Crystal record: Ag2CoSn (P63/mmc)

This crystal was derived from Mg2CoSn (P63/mmc) by replacing Mg by Ag.

We optimised the atoms and lattice with plane-wave PBEsol in our DFT code, keeping the symmetry. We then ran mTASK (VASP) on the result. For comparison we relaxed it with the hybrid HSE06 (our DFT code) and the machine-learned potential MACE-MPA-0.

Computing times, on virtual CPUs of a shared AMD EPYC server
Method | k-points | One run
PBEsol (our DFT code) | 10×10×5 | 68 s on 1 CPU
mTASK (VASP) | 10×10×5 | not given
r2SCAN (our DFT code) | 10×10×5 | 67 s on 1 CPU
HSE06 (our DFT code) | 8×8×4 | 62 s on 12 CPUs
MACE-MPA-0 | n/a | under 1 s on 1 CPU
PBEsol+DMFT (w2dynamics) | 10×10×6 | not given
One run is the wall time to compute the 8-atom cell from scratch, at fixed geometry with those k-points, plus any analysis of its bands, orbitals and charges, which differs between methods. DMFT's k-points and times are for primitive cells, which can have fewer atoms, and one run covers its bands and all the iterations of its loop.

HSE06 tends to make a metal's bands too wide and its moments too large, so a GGA is often nearer to measurement. mTASK is a more strongly nonlocal form of the meta-GGA TASK, made for the gaps of low-dimensional materials. The density of states is a broadened average over interpolated bands, and can be 20% or more from the value at the Fermi level itself. The spins were started parallel, and another order may lie lower. A review of the runs doubts the spin moment per atom and density of states from HSE06 (our DFT code), as the run may have ended in a false, metastable or unconverged electronic or spin state.

The crystal is hexagonal, P63/mmc (No. 194), with a = 4.367 Å, c = 8.132 Å. Its sites are Ag 4f (2/3, 1/3, 0.077); Co 2c (1/3, 2/3, 1/4); Sn 2b (0, 0, 1/4).

Formation energy (eV/atom): PBEsol gives 0.179, MACE-MPA-0 gives 0.189
Spin moment per atom (μB): PBEsol gives 0.07, HSE06 gives 0.47, mTASK gives 0.40
Volume per atom (Å³): PBEsol gives 16.79, MACE-MPA-0 gives 17.70
Bulk modulus (GPa): PBEsol gives 121, MACE-MPA-0 gives 87
Density of states at E_F (states/eV per atom): PBEsol gives 0.80, HSE06 gives 0.28, mTASK gives 0.64
Shear modulus (GPa): PBEsol gives 38, MACE-MPA-0 gives 27

It has no band gap in PBEsol, and the states at the Fermi level are mainly Co d. It has none in HSE06 either. With 13×13×6 k-points in place of 10×10×5, PBEsol gives a spin moment per atom of 0.00 μB. Local-orbital LDA in the program CP2K has no result, as it didn't converge within the allowed steps. Dynamical mean-field theory (PBEsol+DMFT in w2dynamics; U = 7.3 eV and J = 0.88 eV on Co d) describes the paramagnet at 600 K. Such results depend on U and J. The paramagnet is a Fermi liquid. It has a mass enhancement of 1.8 and no large unscreened d moment.

At 0 K, PBEsol finds it unstable, with imaginary vibration at the zone centre (down to 42i cm⁻¹). In PBEsol it is unstable against its elements.